Crystal record: CdSbTe2Cl (C2/m)

CdSbTe2Cl was modelled from CdSbS2Cl (C2/m) by replacing S by Te.

Method
Our DFT code relaxed the cell in HSE06, with our DFT code's soft PAW datasets, plane waves to 420 eV, Gaussian smearing of 0.02 eV, and energies, forces and stresses corrected to twice the k-points along each axis by r2SCAN's change. A copy was also relaxed with r2SCAN (our DFT code) and the machine-learned potential MACE-MPA-0.

Computing times, on virtual CPUs of a shared AMD EPYC server
Method | k-points | One run
HSE06 (our DFT code) | 4×4×2 | 94 s on 2 CPUs
r2SCAN (our DFT code) | 6×6×3 | 2.3 min on 1 CPU
r2SCAN+D3(BJ)-ATM (our DFT code) | 6×6×3 | 72 s on 1 CPU
HSE12 (our DFT code) | 4×4×2 | 2.5 min on 2 CPUs
MACE-MPA-0 | n/a | under 1 s on 1 CPU
One run is the wall time to compute the 10-atom cell from scratch, at fixed geometry with those k-points, plus any analysis of its bands, orbitals and charges, which differs between methods. Semilocal runs correct the energies, forces and stresses of HSE06 (our DFT code) and HSE12 (our DFT code) for a coarse k-mesh, and a single run's time leaves them out.

Spin-orbit coupling is left out of the properties listed below, though the crystal holds Sb and Te. The HSE06 k-mesh is coarse, which can put its gap about 0.05 eV off.

Structure
The crystal is monoclinic (C2/m). Its primitive cell in extended XYZ format, in Å:
10
Lattice="7.3164 -2.0963 -0.2932 7.3164 2.0963 -0.2932 -0.4344 0 10.5559" pbc="T T T"
Te 1.055 0 7.912
Te 13.143 0 2.057
Te 5.007 0 5.698
Te 9.191 0 4.272
Cl 5.466 0 9.318
Cl 8.732 0 0.651
Cd 0 0 0
Cd -0.217 0 5.278
Sb 3.932 0 3.112
Sb 10.266 0 6.858

Properties
Property | Method and value
Band gap (eV) | HSE06 gives 1.41, r2SCAN gives 1.07
Formation energy (eV/atom) | HSE06 gives −0.483, r2SCAN gives −0.514, MACE-MPA-0 gives −0.464
Volume per atom (Å³) | HSE06 gives 32.33, r2SCAN gives 32.01, MACE-MPA-0 gives 34.14
Bulk modulus (GPa) | HSE06 gives 20, r2SCAN gives 25, MACE-MPA-0 gives 15

In HSE06 the gap is direct. LDA in the program VASP disagrees on the band gap, giving 0.62 eV. SOGGA typically makes a semiconductor's gap 1.2 eV too narrow. SOGGA in the program VASP disagrees on the band gap, giving 0.65 eV.

Stability
At 0 K, PBEsol in our DFT code finds a vibration that is very soft or unstable, though the hybrid HSE12 in our DFT code finds no imaginary vibration at the zone centre.